Computed properties of Ti2Ni2GeSi (Pmn21)

The starting structure is that of TiNiGe (Pnma), with half of the Ge replaced by Si in one ordered arrangement.

How was it computed?
VASP relaxed the cell in PBEsol, with PBE PAW potentials (Si, Ti_sv, Ni, Ge_d), a 500 eV cutoff, Gaussian smearing of 0.1 eV. A copy was also relaxed with the machine-learned potential SevenNet-l3i5.

Computing times, on virtual CPUs of a shared server
Method | k-points | One run
PBEsol (VASP) | 9×6×5 | 3 min on 4 CPUs
SevenNet-l3i5 | n/a | 1 s on 1 CPU
One run is the wall time to compute the 12-atom cell from scratch, at fixed geometry with those k-points, plus any analysis of its bands, orbitals and charges, which differs between methods.

The density of states is a broadened average over interpolated bands, and can be 20% or more from the value at the Fermi level itself. The properties listed below are for a state with no moment on Ni.

Where are the atoms?
The crystal is orthorhombic (Pmn21). Its primitive cell in extended XYZ format, in Å:
12
Lattice="3.6646 0 0 0 6.1471 0 0 0 7.0111" pbc="T T T"
Si 1.832 6.068 4.357
Si 0 0.079 0.851
Ti 0 1.66 4.797
Ti 1.832 1.364 2.218
Ti 1.832 4.487 1.292
Ti 0 4.783 5.723
Ni 0 5.517 3.088
Ni 0 2.342 0.419
Ni 1.832 3.805 3.924
Ni 1.832 0.63 6.594
Ge 0 3.138 2.649
Ge 1.832 3.009 6.155

What is known of its stability?
At 0 K, SevenNet-l3i5 finds no imaginary vibration in a supercell of 48 atoms.

What does the calculation predict?
Property | PBEsol | SevenNet-l3i5
Formation energy (eV/atom) | −0.830 | −0.793
Volume per atom (Å³) | 13.16 | 13.63
Bulk modulus (GPa) | n/a | 162
Density of states within 0.4 eV of E_F (states/eV per atom) | 0.54 | n/a

It has no band gap in PBEsol, and the states at the Fermi level are mainly Ti d and Ni d.